Relaxed structures: Ru3Al2Si

Biaxial strain was applied to Ru3Al2Si in the (100) plane. Positive strain is tensile. Indices refer to the conventional cell of the ordered crystal (Cmmm). The atoms and the rest of the lattice relaxed, so that the only stress is the imposed one.

Ru3Al2Si (Cmmm), relaxed in PBEsol (GPAW):
{"group": "Cmmm", "cell": {"a": 4.184, "b": 12.518, "c": 2.948}, "sites": [["Al", "4j", 0, 0.1703, 0.5], ["Ru", "2a", 0, 0, 0], ["Ru", "4i", 0, 0.3404, 0], ["Si", "2c", 0, 0.5, 0.5]]}

Ru3Al2Si (Cmmm), relaxed in SCAN+rVV10 (VASP):
{"group": "Cmmm", "cell": {"a": 4.16, "b": 12.437, "c": 2.931}, "sites": [["Al", "4j", 0, 0.1694, 0.5], ["Ru", "2a", 0, 0, 0], ["Ru", "4i", 0, 0.3396, 0], ["Si", "2c", 0, 0.5, 0.5]]}

Ru3Al2Si (Cmmm), +1.5% biaxial strain in the (100) plane, relaxed in r2SCAN (VASP):
{"group": "Cmmm", "cell": {"a": 4.141, "b": 12.704, "c": 2.996}, "sites": [["Al", "4j", 0, 0.1703, 0.5], ["Ru", "2a", 0, 0, 0], ["Ru", "4i", 0, 0.3403, 0], ["Si", "2c", 0, 0.5, 0.5]]}

Ru3Al2Si (Cmmm), +1.5% biaxial strain in the (100) plane, relaxed in PBEsol (GPAW):
{"group": "Cmmm", "cell": {"a": 4.138, "b": 12.705, "c": 2.992}, "sites": [["Al", "4j", 0, 0.1706, 0.5], ["Ru", "2a", 0, 0, 0], ["Ru", "4i", 0, 0.3407, 0], ["Si", "2c", 0, 0.5, 0.5]]}

Ru3Al2Si (Cmmm), +1.5% biaxial strain in the (100) plane, relaxed in SCAN+rVV10 (VASP):
{"group": "Cmmm", "cell": {"a": 4.116, "b": 12.624, "c": 2.975}, "sites": [["Al", "4j", 0, 0.1696, 0.5], ["Ru", "2a", 0, 0, 0], ["Ru", "4i", 0, 0.3399, 0], ["Si", "2c", 0, 0.5, 0.5]]}

Ru3Al2Si (Cmmm), +3% biaxial strain in the (100) plane, relaxed in r2SCAN (VASP):
{"group": "Cmmm", "cell": {"a": 4.096, "b": 12.892, "c": 3.04}, "sites": [["Al", "4j", 0, 0.1706, 0.5], ["Ru", "2a", 0, 0, 0], ["Ru", "4i", 0, 0.3405, 0], ["Si", "2c", 0, 0.5, 0.5]]}

Ru3Al2Si (Cmmm), +3% biaxial strain in the (100) plane, relaxed in PBEsol (GPAW):
{"group": "Cmmm", "cell": {"a": 4.094, "b": 12.893, "c": 3.036}, "sites": [["Al", "4j", 0, 0.171, 0.5], ["Ru", "2a", 0, 0, 0], ["Ru", "4i", 0, 0.341, 0], ["Si", "2c", 0, 0.5, 0.5]]}

Ru3Al2Si (Cmmm), +3% biaxial strain in the (100) plane, relaxed in SCAN+rVV10 (VASP):
{"group": "Cmmm", "cell": {"a": 4.075, "b": 12.81, "c": 3.019}, "sites": [["Al", "4j", 0, 0.1697, 0.5], ["Ru", "2a", 0, 0, 0], ["Ru", "4i", 0, 0.3402, 0], ["Si", "2c", 0, 0.5, 0.5]]}

Ru3Al2Si (Cmmm), +4.5% biaxial strain in the (100) plane, relaxed in r2SCAN (VASP):
{"group": "Cmmm", "cell": {"a": 4.053, "b": 13.08, "c": 3.085}, "sites": [["Al", "4j", 0, 0.171, 0.5], ["Ru", "2a", 0, 0, 0], ["Ru", "4i", 0, 0.3407, 0], ["Si", "2c", 0, 0.5, 0.5]]}

Ru3Al2Si (Cmmm), +4.5% biaxial strain in the (100) plane, relaxed in PBEsol (GPAW):
{"group": "Cmmm", "cell": {"a": 4.051, "b": 13.081, "c": 3.08}, "sites": [["Al", "4j", 0, 0.1714, 0.5], ["Ru", "2a", 0, 0, 0], ["Ru", "4i", 0, 0.3414, 0], ["Si", "2c", 0, 0.5, 0.5]]}

Ru3Al2Si (Cmmm), +4.5% biaxial strain in the (100) plane, relaxed in SCAN+rVV10 (VASP):
{"group": "Cmmm", "cell": {"a": 4.032, "b": 12.997, "c": 3.063}, "sites": [["Al", "4j", 0, 0.1699, 0.5], ["Ru", "2a", 0, 0, 0], ["Ru", "4i", 0, 0.3403, 0], ["Si", "2c", 0, 0.5, 0.5]]}

Ru3Al2Si (Cmmm), +4.5% biaxial strain in the (100) plane, other dimensions held, relaxed in r2SCAN (VASP):
{"group": "Cmmm", "cell": {"a": 4.186, "b": 13.08, "c": 3.085}, "sites": [["Al", "4j", 0, 0.1708, 0.5], ["Ru", "2a", 0, 0, 0], ["Ru", "4i", 0, 0.3416, 0], ["Si", "2c", 0, 0.5, 0.5]]}

Ru3Al2Si (Cmmm), +4.5% biaxial strain in the (100) plane, other dimensions held, relaxed in PBEsol (GPAW):
{"group": "Cmmm", "cell": {"a": 4.184, "b": 13.081, "c": 3.08}, "sites": [["Al", "4j", 0, 0.1712, 0.5], ["Ru", "2a", 0, 0, 0], ["Ru", "4i", 0, 0.3422, 0], ["Si", "2c", 0, 0.5, 0.5]]}

Ru3Al2Si (Cmmm), +4.5% biaxial strain in the (100) plane, other dimensions held, relaxed in SCAN+rVV10 (VASP):
{"group": "Cmmm", "cell": {"a": 4.16, "b": 12.997, "c": 3.063}, "sites": [["Al", "4j", 0, 0.1697, 0.5], ["Ru", "2a", 0, 0, 0], ["Ru", "4i", 0, 0.341, 0], ["Si", "2c", 0, 0.5, 0.5]]}
